Relaxed structures: Hf4Se3S5

In Hf4Se3S5, every Hf atom was replaced by Zr or Sn. Each began in the structure of Hf4Se3S5, and the atoms and the lattice relaxed within its symmetry.

Hf4Se3S5 (Cm), relaxed in PBE+D3(BJ) (VASP):
{"group": "Cm", "cell": {"a": 12.61, "b": 7.284, "c": 5.923, "beta": 90.42}, "sites": [["Hf", "2a", 0.4988, 0, 0.9887], ["Hf", "2a", 0.4998, 0.5, 0.9949], ["Hf", "4b", 0.2529, 0.2481, 0.985], ["S", "2a", 0.1688, 0, 0.2283], ["S", "2a", 0.3338, 0, 0.7418], ["S", "2a", 0.3338, 0.5, 0.746], ["S", "4b", 0.4185, 0.2493, 0.2316], ["Se", "2a", 0.1689, 0.5, 0.2574], ["Se", "4b", 0.0832, 0.2493, 0.7159]]}

Zr4Se3S5 (Cm), relaxed in PBE+D3(BJ) (VASP) (doubtful):
{"group": "Cm", "cell": {"a": 12.721, "b": 7.348, "c": 5.879, "beta": 90.36}, "sites": [["S", "2a", 0.1688, 0, 0.2316], ["S", "2a", 0.3339, 0, 0.7376], ["S", "2a", 0.334, 0.5, 0.7425], ["S", "4b", 0.4183, 0.2491, 0.2354], ["Se", "2a", 0.1687, 0.5, 0.2604], ["Se", "4b", 0.0832, 0.2491, 0.7126], ["Zr", "2a", 0.4988, 0, 0.9889], ["Zr", "2a", 0.4998, 0.5, 0.997], ["Zr", "4b", 0.253, 0.2481, 0.9842]]}

Sn4Se3S5 (Cm), relaxed in PBE+D3(BJ) (VASP):
{"group": "Cm", "cell": {"a": 12.918, "b": 7.466, "c": 5.901, "beta": 90.28}, "sites": [["S", "2a", 0.1696, 0, 0.2344], ["S", "2a", 0.335, 0, 0.7375], ["S", "2a", 0.3355, 0.5, 0.7399], ["S", "4b", 0.417, 0.2488, 0.2369], ["Se", "2a", 0.1694, 0.5, 0.2603], ["Se", "4b", 0.0826, 0.2484, 0.7136], ["Sn", "2a", 0, 0, 0.9935], ["Sn", "2a", 0.4993, 0, 0.9887], ["Sn", "4b", 0.2525, 0.2484, 0.9834]]}
